Relaxed structures: Xe

The crystal structure of Xe was changed from fcc to Cmce, R-3m or hcp. The composition was held, and the atoms and the lattice relaxed within each structure's symmetry.

Xe (Fm-3m), started as fcc, relaxed in r2SCAN+D4+SOC (our DFT code):
{"group": "Fm-3m", "cell": {"a": 6.291}, "sites": [["Xe", "4a", 0, 0, 0]]}

Xe (Fmmm), unstable to distortion according to a learned potential, relaxed in PBEsol+D3 (GPAW):
{"group": "Fmmm", "cell": {"a": 4.26, "b": 7.266, "c": 15.595}, "sites": [["Xe", "8i", 0, 0, 0.1338]]}

Xe (Fmmm), unstable to distortion according to a learned potential, relaxed in r2SCAN+D4+SOC (our DFT code):
{"group": "Fmmm", "cell": {"a": 4.499, "b": 7.58, "c": 16.279}, "sites": [["Xe", "8i", 0, 0, 0.1341]]}

Xe (P63/mmc), relaxed in r2SCAN+D4+SOC (our DFT code):
{"group": "P6_3/mmc", "cell": {"a": 4.448, "c": 7.264}, "sites": [["Xe", "2c", "1/3", "2/3", 0.25]]}
